Relaxed structures: SnSi7

In SnSi7 at 2 GPa, every Si atom was replaced by C or Pb. Each began in the structure of SnSi7, and the atoms and the lattice relaxed at 2 GPa within its symmetry.

SnC7 (Pmm2), at 2 GPa, relaxed in PBEsol (VASP):
{"group": "Pmm2", "cell": {"a": 2.713, "b": 5.695, "c": 3.973}, "sites": [["C", "1a", 0, 0, 0.5323], ["C", "1b", 0, 0.5, 0.3799], ["C", "1c", 0.5, 0, 0.7722], ["C", "2g", 0, 0.224, 0.2484], ["C", "2h", 0.5, 0.1989, 0.0316], ["Sn", "1d", 0.5, 0.5, 0.7555]]}

SnPb7 (Pmm2), at 2 GPa, relaxed in PBEsol (VASP):
{"group": "Pmm2", "cell": {"a": 4.812, "b": 9.572, "c": 6.63}, "sites": [["Pb", "1a", 0, 0, 0.4973], ["Pb", "1b", 0, 0.5, 0.5103], ["Pb", "1c", 0.5, 0, 0.75], ["Pb", "2g", 0, 0.2527, 0.2494], ["Pb", "2h", 0.5, 0.2546, 0.9973], ["Sn", "1d", 0.5, 0.5, 0.749]]}
